Relaxed structures: Rb2TeCl6

In Rb2TeCl6, every Rb atom was replaced by K or Cs. Each began in the structure of Rb2TeCl6, and the atoms and the lattice relaxed within its symmetry.

Rb2TeCl6 (Fm-3m), relaxed in PBEsol (Quantum ESPRESSO):
{"group": "Fm-3m", "cell": {"a": 10.219}, "sites": [["Cl", "24e", 0, 0, 0.2493], ["Rb", "8c", 0.25, 0.25, 0.25], ["Te", "4a", 0, 0, 0]]}

Rb2TeCl6 (Fm-3m), relaxed in LDA (CP2K):
{"group": "Fm-3m", "cell": {"a": 9.912}, "sites": [["Cl", "24e", 0, 0, 0.2566], ["Rb", "8c", 0.25, 0.25, 0.25], ["Te", "4a", 0, 0, 0]]}

K2TeCl6 (Fm-3m), unstable to distortion according to a learned potential, relaxed in PBEsol (Quantum ESPRESSO):
{"group": "Fm-3m", "cell": {"a": 10.077}, "sites": [["Cl", "24e", 0, 0, 0.2522], ["K", "8c", 0.25, 0.25, 0.25], ["Te", "4a", 0, 0, 0]]}

K2TeCl6 (Fm-3m), unstable to distortion according to a learned potential, relaxed in r2SCAN (VASP):
{"group": "Fm-3m", "cell": {"a": 10.147}, "sites": [["Cl", "24e", 0, 0, 0.2503], ["K", "8c", 0.25, 0.25, 0.25], ["Te", "4a", 0, 0, 0]]}

K2TeCl6 (Fm-3m), unstable to distortion according to a learned potential, relaxed in LDA (CP2K):
{"group": "Fm-3m", "cell": {"a": 9.809}, "sites": [["Cl", "24e", 0, 0, 0.2585], ["K", "8c", 0.25, 0.25, 0.25], ["Te", "4a", 0, 0, 0]]}

Cs2TeCl6 (Fm-3m), relaxed in LDA (CP2K):
{"group": "Fm-3m", "cell": {"a": 10.108}, "sites": [["Cl", "24e", 0, 0, 0.2527], ["Cs", "8c", 0.25, 0.25, 0.25], ["Te", "4a", 0, 0, 0]]}

Cs2TeCl6 (Fm-3m), held on the lattice of Rb2TeCl6, relaxed in PBEsol (Quantum ESPRESSO):
{"group": "Fm-3m", "cell": {"a": 10.219}, "sites": [["Cl", "24e", 0, 0, 0.2493], ["Cs", "8c", 0.25, 0.25, 0.25], ["Te", "4a", 0, 0, 0]]}

Cs2TeCl6 (Fm-3m), held on the lattice of Rb2TeCl6, relaxed in r2SCAN (VASP):
{"group": "Fm-3m", "cell": {"a": 10.282}, "sites": [["Cl", "24e", 0, 0, 0.2476], ["Cs", "8c", 0.25, 0.25, 0.25], ["Te", "4a", 0, 0, 0]]}

Cs2TeCl6 (Fm-3m), held on the lattice of Rb2TeCl6, relaxed in LDA (CP2K):
{"group": "Fm-3m", "cell": {"a": 9.912}, "sites": [["Cl", "24e", 0, 0, 0.2566], ["Cs", "8c", 0.25, 0.25, 0.25], ["Te", "4a", 0, 0, 0]]}
